Cubic Ta3Zn2N from first principles

The starting structure is a calculated one from the Alexandria database (agm005894705).

How was it computed?
Our DFT code relaxed the cell in r2SCAN, with our DFT code's soft PAW datasets, plane waves to 500 eV, Gaussian smearing of 0.02 eV. A copy was also relaxed with PBEsol (our DFT code) and the machine-learned potential SevenNet-0.

Computing times, on virtual CPUs of a shared AMD EPYC server
Method | k-points | One run
r2SCAN (our DFT code) | 3×3×3 | 50 s on 1 CPU
r2SCAN (VASP) | 3×3×3 | not given
PBEsol (our DFT code) | 3×3×3 | 33 s on 1 CPU
r2SCAN+rVV10 (our DFT code) | 3×3×3 | 18 s on 1 CPU
HSE06 (VASP) | 2×2×2 | not given
SevenNet-0 | n/a | under 1 s on 1 CPU
One run is the wall time to compute the 24-atom cell from scratch, at fixed geometry with those k-points, plus any analysis of its bands, orbitals and charges, which differs between methods.

What does the calculation predict?
Property | r2SCAN | PBEsol | SevenNet-0
Formation energy (eV/atom) | −0.610 | −0.607 | −0.559
Volume per atom (Å³) | 13.99 | 13.79 | 14.18
Bulk modulus (GPa) | n/a | 225 | 217
Shear modulus (GPa) | n/a | 132 | 71
Debye temperature from elasticity (K) | n/a | 426 | 319
Highest TO phonon at Γ (cm⁻¹) | n/a | 654 | 528

It has no band gap in r2SCAN. The hybrid HSE06 in our DFT code has no result, as its electronic state failed the program's own checks.

What is known of its stability?
At 0 K, PBEsol finds no imaginary vibration at the zone centre.

Where are the atoms?
data_Ta3Zn2N
_symmetry_space_group_name_H-M 'P4132'
_symmetry_Int_Tables_number 213
_cell_length_a 6.951
_cell_length_b 6.951
_cell_length_c 6.951
_cell_angle_alpha 90
_cell_angle_beta 90
_cell_angle_gamma 90
loop_
_atom_site_label
_atom_site_fract_x
_atom_site_fract_y
_atom_site_fract_z
N1 0.375 0.375 0.375
Zn1 0.0718 0.0718 0.0718
Ta1 0.125 0.2077 0.4577